Relaxed structures: Cs2GeBr6

Films of Cs2GeBr6 with (110) faces were cut to different thicknesses. Each has the bulk's composition, and bare surfaces. Indices refer to the conventional cell of the ordered crystal (Fm-3m). The in-plane lattice was held at the bulk's, and all atoms relaxed.

The (110) surface of Cs2GeBr6 (Fm-3m), 3.8 Å film, relaxed in HSE06:
9
Lattice="7.7754 0 0 0 10.9961 0 0 0 16.5278" pbc="T T F"
Br 2.135 5.498 6.489
Br 5.641 5.498 6.489
Br 3.888 2.999 8.264
Cs 0 3.175 8.264
Ge 3.888 5.498 8.264
Cs 0 7.821 8.264
Br 3.888 7.997 8.264
Br 2.135 5.498 10.039
Br 5.641 5.498 10.039

The (110) surface of Cs2GeBr6 (Fm-3m), 3.8 Å film, relaxed in PBEsol:
9
Lattice="7.5315 0 0 0 10.6512 0 0 0 16.5278" pbc="T T F"
Br 2.015 5.326 6.487
Br 5.517 5.326 6.487
Br 3.766 2.822 8.264
Cs 0 3.023 8.264
Ge 3.766 5.326 8.264
Cs 0 7.628 8.264
Br 3.766 7.829 8.264
Br 2.015 5.326 10.041
Br 5.517 5.326 10.041

The (110) surface of Cs2GeBr6 (Fm-3m), 3.8 Å film, relaxed in r2SCAN:
9
Lattice="7.6602 0 0 0 10.8332 0 0 0 16.5278" pbc="T T F"
Br 2.072 5.417 6.482
Br 5.589 5.417 6.482
Br 3.83 2.899 8.264
Cs 0 3.06 8.264
Ge 3.83 5.417 8.264
Cs 0 7.773 8.264
Br 3.83 7.935 8.264
Br 2.072 5.417 10.046
Br 5.589 5.417 10.046

The (110) surface of Cs2GeBr6 (Fm-3m), 7.5 Å film, relaxed in HSE06:
18
Lattice="7.7754 0 0 0 10.9961 0 0 0 20.2936" pbc="T T F"
Br 2.108 5.498 6.554
Br 5.668 5.498 6.554
Ge 3.888 5.498 8.238
Br 3.888 3.01 8.279
Br 3.888 7.986 8.279
Cs 0 2.948 8.365
Cs 0 8.049 8.365
Br 2.149 5.498 10.095
Br 5.627 5.498 10.095
Br 1.739 0 10.199
Br 6.036 0 10.199
Cs 3.888 2.55 11.929
Cs 3.888 8.446 11.929
Br 0 2.488 12.015
Br 0 8.508 12.015
Ge 0 0 12.055
Br 1.78 0 13.74
Br 5.995 0 13.74

The (110) surface of Cs2GeBr6 (Fm-3m), 7.5 Å film, relaxed in PBEsol:
18
Lattice="7.5315 0 0 0 10.6512 0 0 0 20.2936" pbc="T T F"
Br 1.983 5.326 6.588
Br 5.549 5.326 6.588
Br 3.766 2.833 8.318
Ge 3.766 5.326 8.272
Br 3.766 7.818 8.318
Cs 0 2.824 8.395
Cs 0 7.828 8.395
Br 2.025 5.326 10.132
Br 5.506 5.326 10.132
Br 1.741 0 10.162
Br 5.791 0 10.162
Cs 3.766 2.502 11.898
Cs 3.766 8.149 11.898
Ge 0 0 12.021
Br 0 2.493 11.975
Br 0 8.159 11.975
Br 1.783 0 13.706
Br 5.748 0 13.706

The (110) surface of Cs2GeBr6 (Fm-3m), 7.5 Å film, relaxed in r2SCAN:
18
Lattice="7.6602 0 0 0 10.8332 0 0 0 20.2936" pbc="T T F"
Br 2.044 5.417 6.541
Br 5.617 5.417 6.541
Ge 3.83 5.417 8.23
Br 3.83 2.914 8.282
Br 3.83 7.919 8.282
Cs 0 2.861 8.357
Cs 0 7.972 8.357
Br 2.077 5.417 10.099
Br 5.583 5.417 10.099
Br 1.753 0 10.194
Br 5.907 0 10.194
Cs 3.83 2.555 11.937
Cs 3.83 8.278 11.937
Br 0 2.503 12.012
Br 0 8.331 12.012
Ge 0 0 12.063
Br 1.786 0 13.753
Br 5.874 0 13.753

The (110) surface of Cs2GeBr6 (Fm-3m), 11.3 Å film, relaxed in HSE06:
27
Lattice="7.7754 0 0 0 10.9961 0 0 0 24.0594" pbc="T T F"
Br 2.111 5.498 6.439
Br 5.664 5.498 6.439
Ge 3.888 5.498 8.128
Br 3.888 3.006 8.197
Br 3.888 7.99 8.197
Cs 0 2.964 8.297
Cs 0 8.032 8.297
Br 2.14 5.498 9.969
Br 5.636 5.498 9.969
Br 1.754 0 10.261
Br 6.021 0 10.261
Ge 0 0 12.03
Br 0 2.49 12.03
Cs 3.888 2.777 12.03
Cs 3.888 8.219 12.03
Br 0 8.506 12.03
Br 1.754 0 13.799
Br 6.021 0 13.799
Br 2.14 5.498 14.091
Br 5.636 5.498 14.091
Cs 0 2.964 15.762
Cs 0 8.032 15.762
Br 3.888 3.006 15.863
Ge 3.888 5.498 15.931
Br 3.888 7.99 15.863
Br 2.111 5.498 17.62
Br 5.664 5.498 17.62

The (110) surface of Cs2GeBr6 (Fm-3m), 11.3 Å film, relaxed in PBEsol:
27
Lattice="7.5315 0 0 0 10.6512 0 0 0 24.0594" pbc="T T F"
Br 1.987 5.326 6.543
Br 5.544 5.326 6.543
Ge 3.766 5.326 8.235
Br 3.766 2.829 8.306
Br 3.766 7.822 8.306
Cs 0 2.837 8.383
Cs 0 7.814 8.383
Br 2.018 5.326 10.077
Br 5.513 5.326 10.077
Br 1.759 0 10.257
Br 5.773 0 10.257
Ge 0 0 12.03
Br 0 2.493 12.03
Cs 3.766 2.681 12.03
Cs 3.766 7.971 12.03
Br 0 8.159 12.03
Br 1.759 0 13.802
Br 5.773 0 13.802
Br 2.018 5.326 13.982
Br 5.513 5.326 13.982
Cs 0 2.837 15.676
Cs 0 7.814 15.676
Br 3.766 2.829 15.754
Ge 3.766 5.326 15.825
Br 3.766 7.822 15.754
Br 1.987 5.326 17.516
Br 5.544 5.326 17.516

The (110) surface of Cs2GeBr6 (Fm-3m), 11.3 Å film, relaxed in r2SCAN:
27
Lattice="7.6602 0 0 0 10.8332 0 0 0 24.0594" pbc="T T F"
Br 2.049 5.417 6.467
Br 5.611 5.417 6.467
Br 3.83 2.909 8.238
Ge 3.83 5.417 8.165
Br 3.83 7.924 8.238
Cs 0 2.877 8.312
Cs 0 7.956 8.312
Br 2.071 5.417 10.015
Br 5.59 5.417 10.015
Br 1.767 0 10.252
Br 5.893 0 10.252
Ge 0 0 12.03
Br 0 2.501 12.03
Cs 3.83 2.732 12.03
Cs 3.83 8.101 12.03
Br 0 8.332 12.03
Br 1.767 0 13.808
Br 5.893 0 13.808
Br 2.071 5.417 14.044
Br 5.59 5.417 14.044
Cs 0 2.877 15.748
Cs 0 7.956 15.748
Br 3.83 2.909 15.822
Br 3.83 7.924 15.822
Ge 3.83 5.417 15.894
Br 2.049 5.417 17.593
Br 5.611 5.417 17.593
